Relaxed structures: NaNO3

Biaxial strain was applied to NaNO3 in the (11-20) plane. Positive strain is tensile. The atoms and the rest of the lattice relaxed, so that the only stress is the imposed one.

NaNO3 (R-3c), -1.5% biaxial strain in the (11-20) plane, relaxed in PBE (VASP):
{"group": "C2/c", "cell": {"a": 8.808, "b": 5.214, "c": 6.318, "beta": 117.69}, "sites": [["N", "4e", 0, 0.2523, 0.75], ["Na", "4d", 0.25, 0.25, 0.5], ["O", "4e", 0, 0.0093, 0.75], ["O", "8f", 0.1245, 0.3742, 0.75]]}

NaNO3 (R-3c), -0.75% biaxial strain in the (11-20) plane, relaxed in PBE (VASP):
{"group": "C2/c", "cell": {"a": 8.875, "b": 5.188, "c": 6.366, "beta": 117.69}, "sites": [["N", "4e", 0, 0.2511, 0.75], ["Na", "4d", 0.25, 0.25, 0.5], ["O", "4e", 0, 0.0068, 0.75], ["O", "8f", 0.1236, 0.3735, 0.7499]]}

NaNO3 (R-3c), +0.75% biaxial strain in the (11-20) plane, relaxed in PBE (VASP):
{"group": "C2/c", "cell": {"a": 9.01, "b": 5.138, "c": 6.462, "beta": 117.69}, "sites": [["N", "4e", 0, 0.2489, 0.75], ["Na", "4d", 0.25, 0.25, 0.5], ["O", "4e", 0, 0.0021, 0.75], ["O", "8f", 0.122, 0.3722, 0.7502]]}

NaNO3 (R-3c), +1.5% biaxial strain in the (11-20) plane, relaxed in PBE (VASP):
{"group": "C2/c", "cell": {"a": 9.077, "b": 5.115, "c": 6.511, "beta": 117.69}, "sites": [["N", "4e", 0, 0.2479, 0.75], ["Na", "4d", 0.25, 0.25, 0.5], ["O", "4e", 0, 0.0001, 0.25], ["O", "8f", 0.1213, 0.3716, 0.7505]]}

NaNO3 (R-3c), +1.5% biaxial strain in the (11-20) plane, other dimensions held, relaxed in PBE (VASP):
{"group": "C2/c", "cell": {"a": 9.077, "b": 5.163, "c": 6.511, "beta": 117.69}, "sites": [["N", "4e", 0, 0.2489, 0.75], ["Na", "4d", 0.25, 0.25, 0.5], ["O", "4e", 0, 0.0032, 0.75], ["O", "8f", 0.1212, 0.3716, 0.7503]]}
